Relaxed structures: Y5SiSe4

Films of Y5SiSe4 with (100) faces were cut to different thicknesses. Each has the bulk's composition, and bare surfaces. Indices refer to the conventional cell of the ordered crystal (I4/m). On the cubic axes of the simpler crystal in which Si and Se aren't told apart, (100) is of the type {310}. The in-plane lattice was held at the bulk's, and all atoms relaxed.

The (100) surface of Y5SiSe4 (I4/m), 4.5 Å film, relaxed in r2SCAN:
10
Lattice="9.1655 0 0 0 5.775 0 0 0 16.7848" pbc="T T F"
Se 8.538 0 6.32
Y 8.473 2.888 6.733
Se 1.904 2.888 7.469
Y 1.859 0 7.902
Si 4.583 0 8.392
Y 4.583 2.888 8.392
Y 7.307 0 8.883
Se 7.262 2.888 9.315
Y 0.693 2.888 10.052
Se 0.628 0 10.465

The (100) surface of Y5SiSe4 (I4/m), 4.5 Å film, relaxed in PBEsol:
10
Lattice="9.0431 0 0 0 5.7034 0 0 0 16.7848" pbc="T T F"
Se 8.378 0 6.344
Y 8.34 2.852 6.764
Se 1.884 2.852 7.457
Y 1.811 0 7.869
Si 4.522 0 8.392
Y 4.522 2.852 8.392
Y 7.232 0 8.916
Se 7.159 2.852 9.327
Y 0.703 2.852 10.021
Se 0.665 0 10.441

The (100) surface of Y5SiSe4 (I4/m), 9.0 Å film, relaxed in r2SCAN:
20
Lattice="9.1655 0 0 0 5.775 0 0 0 21.3063" pbc="T T F"
Se 8.367 0 6.421
Y 8.366 2.888 6.822
Se 1.837 2.888 7.452
Y 1.864 0 7.637
Si 4.584 0 8.182
Y 4.513 2.888 8.447
Y 7.185 0 9.154
Se 7.33 2.888 9.365
Se 0.868 0 10.203
Y 0.877 2.888 10.322
Y 3.706 0 10.984
Se 3.715 2.888 11.103
Se 6.419 0 11.941
Y 6.563 2.888 12.153
Y 0.069 0 12.859
Si 9.165 2.888 13.124
Y 2.719 2.888 13.669
Se 2.746 0 13.854
Y 5.383 0 14.484
Se 5.381 2.888 14.885

The (100) surface of Y5SiSe4 (I4/m), 9.0 Å film, relaxed in PBEsol:
20
Lattice="9.0431 0 0 0 5.7034 0 0 0 21.3063" pbc="T T F"
Se 8.234 0 6.463
Y 8.258 2.852 6.873
Se 1.835 2.852 7.479
Y 1.821 0 7.674
Si 4.534 0 8.212
Y 4.465 2.852 8.481
Y 7.131 0 9.195
Se 7.226 2.852 9.383
Se 0.863 0 10.216
Y 0.868 2.852 10.301
Y 3.654 0 11.006
Se 3.659 2.852 11.09
Se 6.339 0 11.924
Y 6.434 2.852 12.111
Y 0.057 0 12.825
Si 9.031 2.852 13.094
Y 2.701 2.852 13.632
Se 2.687 0 13.828
Y 5.306 0 14.433
Se 5.33 2.852 14.843

The (100) surface of Y5SiSe4 (I4/m), 13.6 Å film, relaxed in r2SCAN:
30
Lattice="9.1655 0 0 0 5.775 0 0 0 25.8278" pbc="T T F"
Se 8.382 0 6.356
Y 8.368 2.888 6.739
Se 1.85 2.888 7.378
Y 1.856 0 7.597
Si 4.573 0 8.17
Y 4.51 2.888 8.443
Y 7.195 0 9.064
Se 7.33 2.888 9.272
Se 0.868 0 10.188
Y 0.881 2.888 10.242
Y 3.747 0 10.918
Se 3.674 2.888 11.142
Se 6.398 0 12.018
Y 6.541 2.888 11.983
Y 0 0 12.914
Si 0 2.888 12.914
Se 2.768 0 13.809
Y 2.624 2.888 13.844
Se 5.491 2.888 14.685
Y 5.419 0 14.91
Se 8.298 0 15.639
Y 8.284 2.888 15.585
Se 1.836 2.888 16.556
Y 1.97 0 16.764
Y 4.655 2.888 17.385
Si 4.593 0 17.657
Y 7.309 0 18.231
Se 7.315 2.888 18.449
Y 0.797 2.888 19.088
Se 0.784 0 19.472

The (100) surface of Y5SiSe4 (I4/m), 13.6 Å film, relaxed in PBEsol:
30
Lattice="9.0431 0 0 0 5.7034 0 0 0 25.8278" pbc="T T F"
Se 8.238 0 6.44
Y 8.26 2.852 6.82
Se 1.845 2.852 7.43
Y 1.808 0 7.667
Si 4.521 0 8.229
Y 4.453 2.852 8.511
Y 7.126 0 9.157
Se 7.228 2.852 9.325
Se 0.858 0 10.233
Y 0.883 2.852 10.251
Y 3.689 0 10.973
Se 3.62 2.852 11.163
Se 6.319 0 12.036
Y 6.422 2.852 11.998
Y 0 0 12.914
Si 0 2.852 12.914
Se 2.724 0 13.791
Y 2.621 2.852 13.83
Se 5.423 2.852 14.665
Y 5.354 0 14.854
Se 8.185 0 15.594
Y 8.16 2.852 15.576
Se 1.815 2.852 16.503
Y 1.917 0 16.671
Y 4.59 2.852 17.317
Si 4.522 0 17.599
Y 7.235 0 18.161
Se 7.198 2.852 18.398
Y 0.783 2.852 19.007
Se 0.806 0 19.388

The (100) surface of Y5SiSe4 (I4/m), 18.1 Å film, relaxed in r2SCAN:
40
Lattice="9.1655 0 0 0 5.775 0 0 0 30.3492" pbc="T T F"
Se 8.384 0 6.341
Y 8.382 2.888 6.727
Se 1.861 2.888 7.347
Y 1.861 0 7.579
Si 4.574 0 8.153
Y 4.502 2.888 8.441
Y 7.194 0 9.047
Se 7.332 2.888 9.245
Se 0.858 0 10.159
Y 0.896 2.888 10.22
Y 3.72 0 10.908
Se 3.681 2.888 11.116
Se 6.396 0 11.969
Y 6.533 2.888 11.957
Y 0.001 0 12.893
Si 9.162 2.888 12.89
Se 2.781 0 13.748
Y 2.626 2.888 13.771
Se 5.48 2.888 14.683
Y 5.454 0 14.843
Y 8.294 2.888 15.507
Se 8.269 0 15.666
Y 1.957 0 16.578
Se 1.802 2.888 16.601
Si 4.587 0 17.46
Y 4.582 2.888 17.457
Y 7.215 0 18.392
Se 7.352 2.888 18.381
Se 0.902 0 19.233
Y 0.863 2.888 19.442
Y 3.687 0 20.129
Se 3.724 2.888 20.19
Se 6.416 0 21.105
Y 6.555 2.888 21.302
Y 0.081 0 21.908
Si 0.009 2.888 22.196
Y 2.721 2.888 22.771
Se 2.722 0 23.002
Y 5.366 0 23.622
Se 5.364 2.888 24.008

The (100) surface of Y5SiSe4 (I4/m), 18.1 Å film, relaxed in PBEsol:
40
Lattice="9.0431 0 0 0 5.7034 0 0 0 30.3492" pbc="T T F"
Se 8.246 0 6.454
Y 8.272 2.852 6.837
Se 1.855 2.852 7.429
Y 1.817 0 7.677
Si 4.524 0 8.239
Y 4.448 2.852 8.535
Y 7.127 0 9.165
Se 7.233 2.852 9.33
Se 0.849 0 10.235
Y 0.898 2.852 10.259
Y 3.664 0 10.984
Se 3.627 2.852 11.17
Se 6.318 0 12.014
Y 6.416 2.852 12.002
Y 0.003 0 12.925
Si 9.039 2.852 12.919
Se 2.741 0 13.764
Y 2.618 2.852 13.803
Se 5.41 2.852 14.697
Y 5.387 0 14.819
Y 8.178 2.852 15.53
Se 8.155 0 15.653
Y 1.903 0 16.546
Se 1.781 2.852 16.585
Si 4.526 0 17.43
Y 4.518 2.852 17.425
Y 7.148 0 18.347
Se 7.247 2.852 18.335
Se 0.894 0 19.179
Y 0.858 2.852 19.366
Y 3.623 0 20.091
Se 3.672 2.852 20.114
Se 6.331 0 21.019
Y 6.438 2.852 21.185
Y 0.073 0 21.814
Si 9.04 2.852 22.11
Y 2.704 2.852 22.672
Se 2.666 0 22.92
Y 5.293 0 23.512
Se 5.319 2.852 23.895
